Relaxed structures: Ti2Nb5Mo

Films of Ti2Nb5Mo with (100) faces were cut to different thicknesses. Each has the bulk's composition, and bare surfaces. Indices refer to the conventional cell of the ordered crystal (I4/mmm). On the tetragonal axes of the simpler crystal in which Nb and Mo aren't told apart, (100) is of the type {110}. The in-plane lattice was held at the bulk's, and all atoms relaxed.

Ti2Nb5Mo (I4/mmm), relaxed in r2SCAN+D3(BJ)-ATM:
{"group": "I4/mmm", "cell": {"a": 4.587, "c": 13.117}, "sites": [["Mo", "2b", 0, 0, 0.5], ["Nb", "2a", 0, 0, 0], ["Nb", "8g", 0, 0.5, 0.1204], ["Ti", "4e", 0, 0, 0.2494]]}

The (100) surface of Ti2Nb5Mo (I4/mmm), 4.6 Å film, relaxed in r2SCAN:
16
Lattice="13.1829 0 0 0 4.599 0 0 0 15.2797" pbc="T T F"
Nb 6.591 2.3 6.44
Nb 4.993 0 6.543
Nb 8.19 0 6.543
Nb 1.53 0 6.623
Nb 11.653 0 6.623
Mo 0 2.3 6.724
Ti 3.262 2.3 6.708
Ti 9.921 2.3 6.708
Ti 3.33 0 8.572
Mo 6.591 0 8.555
Ti 9.853 0 8.572
Nb 1.599 2.3 8.737
Nb 5.062 2.3 8.656
Nb 8.121 2.3 8.656
Nb 11.584 2.3 8.737
Nb 0 0 8.84

The (100) surface of Ti2Nb5Mo (I4/mmm), 4.6 Å film, relaxed in PBEsol:
16
Lattice="13.0118 0 0 0 4.5594 0 0 0 15.2797" pbc="T T F"
Nb 4.905 0 6.539
Nb 8.106 0 6.539
Nb 6.506 2.28 6.461
Nb 1.53 0 6.621
Nb 11.482 0 6.621
Mo 0 2.28 6.741
Ti 3.216 2.28 6.691
Ti 9.796 2.28 6.691
Mo 6.506 0 8.539
Ti 3.29 0 8.588
Ti 9.722 0 8.588
Nb 1.601 2.28 8.741
Nb 4.976 2.28 8.658
Nb 8.035 2.28 8.658
Nb 11.411 2.28 8.741
Nb 0 0 8.819

The (100) surface of Ti2Nb5Mo (I4/mmm), 4.6 Å film, relaxed in r2SCAN+D3(BJ)-ATM:
16
Lattice="13.1166 0 0 0 4.587 0 0 0 15.2797" pbc="T T F"
Nb 6.558 2.293 6.443
Nb 4.961 0 6.536
Nb 8.156 0 6.536
Nb 1.529 0 6.614
Nb 11.588 0 6.614
Mo 0 2.293 6.725
Ti 3.247 2.293 6.702
Ti 9.869 2.293 6.702
Ti 3.311 0 8.578
Mo 6.558 0 8.555
Ti 9.806 0 8.578
Nb 1.597 2.293 8.744
Nb 5.029 2.293 8.666
Nb 8.087 2.293 8.666
Nb 11.519 2.293 8.744
Nb 0 0 8.837

The (100) surface of Ti2Nb5Mo (I4/mmm), 6.8 Å film, relaxed in r2SCAN:
24
Lattice="13.1829 0 0 0 4.599 0 0 0 17.5594" pbc="T T F"
Nb 1.542 0 6.541
Nb 11.641 0 6.541
Nb 6.591 2.3 6.483
Nb 5.02 0 6.584
Nb 8.163 0 6.584
Mo 0 2.3 6.582
Ti 3.306 2.3 6.636
Ti 9.877 2.3 6.636
Nb 0 0 8.78
Ti 3.276 0 8.78
Mo 6.591 0 8.78
Ti 9.907 0 8.78
Nb 1.603 2.3 8.78
Nb 5 2.3 8.78
Nb 8.183 2.3 8.78
Nb 11.58 2.3 8.78
Ti 3.306 2.3 10.924
Ti 9.877 2.3 10.924
Nb 1.542 0 11.019
Nb 5.02 0 10.976
Nb 8.163 0 10.976
Nb 11.641 0 11.019
Mo 0 2.3 10.977
Nb 6.591 2.3 11.076

The (100) surface of Ti2Nb5Mo (I4/mmm), 6.8 Å film, relaxed in PBEsol:
24
Lattice="13.0118 0 0 0 4.5594 0 0 0 17.5594" pbc="T T F"
Nb 6.506 2.28 6.505
Nb 1.539 0 6.551
Nb 4.939 0 6.594
Nb 8.072 0 6.594
Nb 11.473 0 6.551
Mo 0 2.28 6.6
Ti 3.253 2.28 6.632
Ti 9.759 2.28 6.632
Nb 0 0 8.78
Ti 3.237 0 8.78
Mo 6.506 0 8.78
Ti 9.775 0 8.78
Nb 1.595 2.28 8.78
Nb 4.926 2.28 8.78
Nb 8.086 2.28 8.78
Nb 11.416 2.28 8.78
Ti 3.253 2.28 10.927
Ti 9.759 2.28 10.927
Nb 1.539 0 11.009
Nb 4.939 0 10.965
Nb 8.072 0 10.965
Nb 11.473 0 11.009
Mo 0 2.28 10.959
Nb 6.506 2.28 11.054

The (100) surface of Ti2Nb5Mo (I4/mmm), 6.8 Å film, relaxed in r2SCAN+D3(BJ)-ATM:
24
Lattice="13.1166 0 0 0 4.587 0 0 0 17.5594" pbc="T T F"
Nb 1.542 0 6.54
Nb 11.574 0 6.54
Nb 6.558 2.293 6.483
Nb 4.987 0 6.581
Nb 8.129 0 6.581
Mo 0 2.293 6.582
Ti 3.288 2.293 6.633
Ti 9.829 2.293 6.633
Nb 0 0 8.78
Ti 3.261 0 8.78
Mo 6.558 0 8.78
Ti 9.855 0 8.78
Nb 1.598 2.293 8.78
Nb 4.974 2.293 8.78
Nb 8.143 2.293 8.78
Nb 11.519 2.293 8.78
Ti 3.288 2.293 10.927
Ti 9.829 2.293 10.927
Nb 1.542 0 11.02
Nb 4.987 0 10.978
Nb 8.129 0 10.978
Nb 11.574 0 11.02
Mo 0 2.293 10.977
Nb 6.558 2.293 11.076

The (100) surface of Ti2Nb5Mo (I4/mmm), 9.1 Å film, relaxed in r2SCAN:
32
Lattice="13.1829 0 0 0 4.599 0 0 0 19.8391" pbc="T T F"
Nb 6.591 2.3 6.472
Nb 1.521 0 6.591
Nb 5.035 0 6.593
Nb 8.148 0 6.593
Nb 11.662 0 6.591
Mo 0 2.3 6.615
Ti 3.319 2.3 6.616
Ti 9.864 2.3 6.616
Ti 3.278 0 8.741
Mo 6.591 0 8.748
Ti 9.905 0 8.741
Nb 4.989 2.3 8.74
Nb 8.194 2.3 8.74
Nb 0 0 8.813
Nb 1.607 2.3 8.771
Nb 11.576 2.3 8.771
Nb 6.591 2.3 11.027
Nb 1.603 0 11.099
Nb 4.984 0 11.068
Nb 8.198 0 11.068
Nb 11.58 0 11.099
Mo 0 2.3 11.091
Ti 3.313 2.3 11.098
Ti 9.87 2.3 11.098
Ti 3.272 0 13.223
Mo 6.591 0 13.224
Ti 9.91 0 13.223
Nb 1.556 2.3 13.246
Nb 5.07 2.3 13.248
Nb 8.113 2.3 13.248
Nb 11.627 2.3 13.246
Nb 0 0 13.367

The (100) surface of Ti2Nb5Mo (I4/mmm), 9.1 Å film, relaxed in PBEsol:
32
Lattice="13.0118 0 0 0 4.5594 0 0 0 19.8391" pbc="T T F"
Nb 6.506 2.28 6.499
Nb 1.521 0 6.611
Nb 4.952 0 6.602
Nb 8.06 0 6.602
Nb 11.491 0 6.611
Ti 3.258 2.28 6.622
Ti 9.754 2.28 6.622
Mo 0 2.28 6.651
Ti 3.24 0 8.747
Mo 6.506 0 8.748
Ti 9.772 0 8.747
Nb 4.908 2.28 8.742
Nb 8.103 2.28 8.742
Nb 0 0 8.824
Nb 1.603 2.28 8.789
Nb 11.409 2.28 8.789
Nb 4.903 0 11.05
Nb 8.108 0 11.05
Nb 6.506 2.28 11.015
Nb 1.597 0 11.097
Nb 11.414 0 11.097
Mo 0 2.28 11.091
Ti 3.266 2.28 11.092
Ti 9.746 2.28 11.092
Ti 3.248 0 13.218
Mo 6.506 0 13.188
Ti 9.764 0 13.218
Nb 1.554 2.28 13.237
Nb 4.985 2.28 13.229
Nb 8.027 2.28 13.229
Nb 11.458 2.28 13.237
Nb 0 0 13.34

The (100) surface of Ti2Nb5Mo (I4/mmm), 9.1 Å film, relaxed in r2SCAN+D3(BJ)-ATM:
32
Lattice="13.1166 0 0 0 4.587 0 0 0 19.8391" pbc="T T F"
Nb 6.558 2.293 6.473
Nb 1.521 0 6.591
Nb 5.002 0 6.591
Nb 8.115 0 6.591
Nb 11.595 0 6.591
Mo 0 2.293 6.62
Ti 3.299 2.293 6.616
Ti 9.817 2.293 6.616
Ti 3.263 0 8.747
Mo 6.558 0 8.748
Ti 9.854 0 8.747
Nb 4.961 2.293 8.744
Nb 8.155 2.293 8.744
Nb 0 0 8.814
Nb 1.602 2.293 8.779
Nb 11.515 2.293 8.779
Nb 6.558 2.293 11.025
Nb 1.597 0 11.095
Nb 4.957 0 11.06
Nb 8.16 0 11.06
Nb 11.52 0 11.095
Mo 0 2.293 11.091
Ti 3.296 2.293 11.093
Ti 9.821 2.293 11.093
Ti 3.259 0 13.223
Mo 6.558 0 13.219
Ti 9.858 0 13.223
Nb 1.557 2.293 13.248
Nb 5.037 2.293 13.248
Nb 8.08 2.293 13.248
Nb 11.56 2.293 13.248
Nb 0 0 13.366

The (100) surface of Ti2Nb5Mo (I4/mmm), 11.4 Å film, relaxed in r2SCAN:
40
Lattice="13.1829 0 0 0 4.599 0 0 0 22.1188" pbc="T T F"
Nb 1.511 0 6.549
Nb 11.672 0 6.549
Nb 6.591 2.3 6.473
Nb 5.05 0 6.58
Nb 8.133 0 6.58
Mo 0 2.3 6.577
Ti 3.309 2.3 6.618
Ti 9.874 2.3 6.618
Ti 3.287 0 8.693
Ti 9.896 0 8.693
Nb 1.606 2.3 8.749
Nb 4.993 2.3 8.744
Nb 8.19 2.3 8.744
Nb 11.577 2.3 8.749
Nb 0 0 8.771
Mo 6.591 0 8.758
Nb 1.587 0 11.059
Nb 4.996 0 11.059
Nb 8.187 0 11.059
Nb 11.596 0 11.059
Mo 0 2.3 11.059
Ti 3.311 2.3 11.059
Nb 6.591 2.3 11.059
Ti 9.872 2.3 11.059
Nb 0 0 13.347
Ti 3.287 0 13.426
Mo 6.591 0 13.361
Ti 9.896 0 13.426
Nb 1.606 2.3 13.37
Nb 4.993 2.3 13.375
Nb 8.19 2.3 13.375
Nb 11.577 2.3 13.37
Nb 5.05 0 15.539
Nb 8.133 0 15.539
Mo 0 2.3 15.542
Ti 3.309 2.3 15.501
Ti 9.874 2.3 15.501
Nb 1.511 0 15.57
Nb 11.672 0 15.57
Nb 6.591 2.3 15.646

The (100) surface of Ti2Nb5Mo (I4/mmm), 11.4 Å film, relaxed in PBEsol:
40
Lattice="13.0118 0 0 0 4.5594 0 0 0 22.1188" pbc="T T F"
Nb 6.506 2.28 6.513
Nb 1.511 0 6.58
Nb 4.968 0 6.605
Nb 8.044 0 6.605
Nb 11.501 0 6.58
Mo 0 2.28 6.617
Ti 3.255 2.28 6.636
Ti 9.757 2.28 6.636
Ti 3.247 0 8.728
Ti 9.765 0 8.728
Nb 0 0 8.793
Mo 6.506 0 8.775
Nb 1.599 2.28 8.778
Nb 4.916 2.28 8.766
Nb 8.096 2.28 8.766
Nb 11.413 2.28 8.778
Nb 1.591 0 11.059
Nb 4.917 0 11.059
Nb 8.095 0 11.059
Nb 11.42 0 11.059
Mo 0 2.28 11.059
Ti 3.263 2.28 11.059
Nb 6.506 2.28 11.059
Ti 9.749 2.28 11.059
Nb 0 0 13.326
Mo 6.506 0 13.344
Nb 1.599 2.28 13.341
Nb 11.413 2.28 13.341
Ti 3.247 0 13.391
Ti 9.765 0 13.391
Nb 4.916 2.28 13.353
Nb 8.096 2.28 13.353
Nb 1.511 0 15.539
Nb 4.968 0 15.513
Nb 8.044 0 15.513
Nb 11.501 0 15.539
Mo 0 2.28 15.502
Ti 3.255 2.28 15.483
Ti 9.757 2.28 15.483
Nb 6.506 2.28 15.605

The (100) surface of Ti2Nb5Mo (I4/mmm), 11.4 Å film, relaxed in r2SCAN+D3(BJ)-ATM:
40
Lattice="13.1166 0 0 0 4.587 0 0 0 22.1188" pbc="T T F"
Nb 6.558 2.293 6.478
Nb 1.511 0 6.554
Nb 5.017 0 6.584
Nb 8.1 0 6.584
Nb 11.605 0 6.554
Mo 0 2.293 6.586
Ti 3.291 2.293 6.622
Ti 9.826 2.293 6.622
Ti 3.27 0 8.706
Ti 9.846 0 8.706
Nb 0 0 8.778
Mo 6.558 0 8.762
Nb 1.602 2.293 8.76
Nb 4.965 2.293 8.753
Nb 8.152 2.293 8.753
Nb 11.515 2.293 8.76
Nb 1.584 0 11.059
Nb 4.968 0 11.059
Nb 8.148 0 11.059
Nb 11.532 0 11.059
Mo 0 2.293 11.059
Ti 3.293 2.293 11.059
Nb 6.558 2.293 11.059
Ti 9.824 2.293 11.059
Nb 0 0 13.341
Ti 3.27 0 13.412
Mo 6.558 0 13.356
Ti 9.846 0 13.412
Nb 1.602 2.293 13.359
Nb 4.965 2.293 13.366
Nb 8.152 2.293 13.366
Nb 11.515 2.293 13.359
Nb 5.017 0 15.535
Nb 8.1 0 15.535
Mo 0 2.293 15.533
Ti 3.291 2.293 15.497
Ti 9.826 2.293 15.497
Nb 1.511 0 15.565
Nb 11.605 0 15.565
Nb 6.558 2.293 15.641
